Relaxed structures: MgGaAlO4

One point defect at a time was put into MgGaAlO4: O vacancy (next to 3 Ga and 2 Mg); O vacancy (next to 1 Al, 1 Ga and 2 Mg); Ga vacancy. The perfect cell has 42 atoms. Its lattice was held, and the atoms relaxed.

A neutral O vacancy (next to 3 Ga and 2 Mg) in MgGaAlO4 (C2/m), 42-atom cell, relaxed in r2SCAN:
41
Lattice="4.6681 4.2378 0.0212 -4.6681 4.2378 -0.0212 0.0432 0 9.4955" pbc="T T T"
O -0.018 1.419 0.054
O -0.018 7.057 0.054
Al 1.251 2.831 0.67
Al -3.386 4.238 0.67
Al 1.251 5.645 0.67
O -2.167 2.825 1.018
O -2.167 5.65 1.018
O 2.512 4.238 1.092
Mg -0.958 1.472 2.188
Mg -0.958 7.003 2.188
O 0.43 2.849 2.296
O -4.271 4.238 2.29
O 0.43 5.627 2.296
Mg -1.025 4.238 2.479
O -2.115 2.804 3.636
O -2.115 5.672 3.636
Ga 1.436 3.01 3.935
Ga 1.436 5.466 3.935
Ga -3.464 4.238 4.026
O -0.087 4.238 4.735
O -0.057 1.362 4.76
O -0.057 7.113 4.76
Ga -1.218 2.816 5.446
Ga -1.218 5.66 5.446
Ga 3.465 4.238 5.62
O -2.572 4.238 5.827
O 2.109 2.845 5.862
O 2.109 5.63 5.862
Mg 1.077 1.417 7.115
Mg 1.077 7.059 7.115
O -0.396 2.809 7.191
Mg 1.03 4.238 7.195
O -0.396 5.667 7.191
O 4.313 4.238 7.286
O 2.211 2.835 8.498
O -2.465 4.238 8.465
O 2.211 5.64 8.498
Al -1.225 2.831 8.816
Al -1.225 5.645 8.816
Al 3.455 4.238 8.877
O 0.061 4.238 9.46

A neutral O vacancy (next to 3 Ga and 2 Mg) in MgGaAlO4 (C2/m), 42-atom cell, relaxed in PBEsol:
41
Lattice="4.6842 4.2505 0.0187 -4.6842 4.2505 -0.0187 0.0383 0 9.5009" pbc="T T T"
O -0.013 1.423 0.047
O -0.013 7.078 0.047
Al 1.26 2.839 0.672
Al -3.399 4.251 0.668
Al 1.26 5.662 0.672
O -2.168 2.835 1.024
O -2.168 5.666 1.024
O 2.526 4.251 1.1
Mg -0.96 1.473 2.22
Mg -0.96 7.028 2.22
O 0.43 2.859 2.297
O -4.283 4.251 2.291
O 0.43 5.643 2.297
Mg -1.03 4.251 2.46
O -2.119 2.814 3.637
O -2.119 5.687 3.637
Ga 1.434 3.016 3.94
Ga 1.434 5.485 3.94
Ga -3.472 4.251 4.027
O -0.069 1.368 4.739
O -0.088 4.251 4.747
O -0.069 7.134 4.739
Ga -1.229 2.825 5.451
Ga -1.229 5.676 5.451
Ga 3.473 4.251 5.61
O -2.595 4.251 5.834
O 2.105 2.853 5.864
O 2.105 5.648 5.864
Mg 1.075 1.42 7.133
Mg 1.075 7.081 7.133
O -0.4 2.816 7.194
Mg 1.027 4.251 7.186
O -0.4 5.685 7.194
O 4.323 4.251 7.282
O 2.212 2.844 8.5
O -2.479 4.251 8.467
O 2.212 5.657 8.5
Al -1.23 2.838 8.825
Al -1.23 5.663 8.825
Al 3.462 4.251 8.881
O 0.057 4.251 9.467

A neutral O vacancy (next to 1 Al, 1 Ga and 2 Mg) in MgGaAlO4 (C2/m), 42-atom cell, relaxed in r2SCAN:
41
Lattice="4.6681 4.2378 0.0212 -4.6681 4.2378 -0.0212 0.0432 0 9.4955" pbc="T T T"
O 0.013 4.238 0.031
O -0.002 1.371 0.111
O -0.002 7.105 0.111
Al -3.366 4.238 0.576
Al 1.246 2.822 0.682
Al 1.246 5.653 0.682
O -2.17 2.832 1.023
O -2.17 5.644 1.023
O 2.507 4.238 1.08
Mg -1.099 1.455 2.313
O 0.438 2.786 2.334
O 0.438 5.69 2.334
Mg -1.099 7.02 2.313
Mg -0.957 4.238 2.45
Ga -3.536 4.238 3.508
O -2.081 2.823 3.631
O -2.081 5.652 3.631
O 2.627 4.238 3.668
Ga 1.28 2.808 4.067
Ga 1.28 5.667 4.067
O 0.022 4.238 4.695
O 0.03 1.451 4.84
O 0.03 7.025 4.84
Ga -1.245 2.851 5.481
Ga 3.488 4.238 5.494
Ga -1.245 5.624 5.481
O 2.134 2.842 5.864
O -2.507 4.238 5.861
O 2.134 5.634 5.864
Mg 1.041 1.4 6.981
Mg 1.041 7.076 6.981
O -0.363 2.824 7.218
Mg 1.095 4.238 7.217
O 4.288 4.238 7.247
O -0.363 5.652 7.218
O 2.22 2.833 8.509
O -2.44 4.238 8.454
O 2.22 5.642 8.509
Al -1.235 2.827 8.807
Al -1.235 5.648 8.807
Al 3.461 4.238 8.875

A neutral O vacancy (next to 1 Al, 1 Ga and 2 Mg) in MgGaAlO4 (C2/m), 42-atom cell, relaxed in PBEsol:
41
Lattice="4.6842 4.2505 0.0187 -4.6842 4.2505 -0.0187 0.0383 0 9.5009" pbc="T T T"
O 0.008 4.251 0.034
O -0.007 1.375 0.115
O -0.007 7.126 0.115
Al -3.382 4.251 0.583
Al 1.25 2.83 0.681
Al 1.25 5.671 0.681
O -2.177 2.842 1.027
O -2.177 5.659 1.027
O 2.517 4.251 1.081
Mg -1.093 1.455 2.319
O 0.44 2.792 2.335
O 0.44 5.709 2.335
Mg -1.093 7.046 2.319
Mg -0.962 4.251 2.444
Ga -3.541 4.251 3.542
O -2.076 2.824 3.632
O -2.076 5.677 3.632
O 2.647 4.251 3.667
Ga 1.287 2.817 4.066
Ga 1.287 5.684 4.066
O 0.023 4.251 4.697
O 0.032 1.456 4.85
O 0.032 7.045 4.85
Ga -1.252 2.859 5.481
Ga 3.495 4.251 5.496
Ga -1.252 5.642 5.481
O -2.534 4.251 5.841
O 2.134 2.852 5.868
O 2.134 5.649 5.868
Mg 1.037 1.405 6.985
Mg 1.037 7.096 6.985
O -0.371 2.834 7.222
Mg 1.089 4.251 7.211
O -0.371 5.667 7.222
O 4.298 4.251 7.251
O 2.216 2.841 8.509
O -2.463 4.251 8.451
O 2.216 5.66 8.509
Al -1.247 2.837 8.814
Al -1.247 5.664 8.814
Al 3.464 4.251 8.878

A neutral Ga vacancy in MgGaAlO4 (C2/m), 42-atom cell, spin-polarized, relaxed in r2SCAN:
41
Lattice="4.6681 4.2378 0.0212 -4.6681 4.2378 -0.0212 0.0432 0 9.4955" pbc="T T T"
O -0.026 4.238 0.007
O -0.044 1.405 0.078
O -0.044 7.07 0.078
Al 1.214 2.816 0.663
Al -3.403 4.238 0.684
Al 1.214 5.66 0.663
O -2.187 2.819 1.014
O -2.187 5.657 1.014
O 2.453 4.238 1.092
Mg -0.993 1.452 2.282
O 0.428 2.842 2.302
O -4.239 4.238 2.328
O 0.428 5.634 2.302
Mg -0.993 7.023 2.282
Mg -1.036 4.238 2.438
O 2.578 4.238 3.455
O -2.05 2.809 3.641
O -2.05 5.666 3.641
Ga 1.289 2.829 4.007
Ga 1.289 5.646 4.007
Ga -3.469 4.238 4.087
O 0.042 4.238 4.727
O 0.143 1.494 4.805
O 0.143 6.981 4.805
Ga -1.201 2.747 5.463
Ga -1.201 5.729 5.463
O 2.079 2.808 5.83
O -2.507 4.238 5.828
O 2.079 5.668 5.83
Mg 1.042 1.422 7.008
Mg 1.117 4.238 7.033
Mg 1.042 7.054 7.008
O -0.387 2.823 7.199
O -0.387 5.653 7.199
O 4.385 4.238 7.405
O 2.206 2.846 8.494
O -2.496 4.238 8.463
O 2.206 5.629 8.494
Al -1.244 2.837 8.809
Al -1.244 5.639 8.809
Al 3.412 4.238 8.923

A neutral Ga vacancy in MgGaAlO4 (C2/m), 42-atom cell, spin-polarized, relaxed in PBEsol:
41
Lattice="4.6842 4.2505 0.0187 -4.6842 4.2505 -0.0187 0.0383 0 9.5009" pbc="T T T"
O -0.029 4.251 0.014
O -0.03 1.419 0.064
O -0.03 7.082 0.064
Al 1.231 2.832 0.662
Al -3.428 4.251 0.677
Al 1.231 5.67 0.662
O -2.192 2.829 1.022
O 2.474 4.251 1.049
O -2.192 5.673 1.022
Mg -1.004 1.437 2.342
O 0.426 2.852 2.298
O -4.253 4.251 2.324
O 0.426 5.649 2.298
Mg -1.004 7.064 2.342
Mg -1.048 4.251 2.399
O 2.586 4.251 3.505
O -2.057 2.832 3.638
O -2.057 5.67 3.638
Ga 1.314 2.858 4.008
Ga 1.314 5.643 4.008
Ga -3.48 4.251 4.094
O 0.123 1.509 4.756
O 0.045 4.251 4.78
O 0.123 6.992 4.756
Ga -1.216 2.754 5.468
Ga -1.216 5.747 5.468
O -2.53 4.251 5.84
O 2.058 2.762 5.856
O 2.058 5.739 5.856
Mg 1.143 4.251 6.972
Mg 1.039 1.404 7.06
Mg 1.039 7.097 7.06
O -0.39 2.837 7.207
O -0.39 5.664 7.207
O 4.358 4.251 7.366
O 2.207 2.839 8.486
O -2.495 4.251 8.473
O 2.207 5.662 8.486
Al -1.242 2.844 8.829
Al -1.242 5.657 8.829
Al 3.425 4.251 8.885
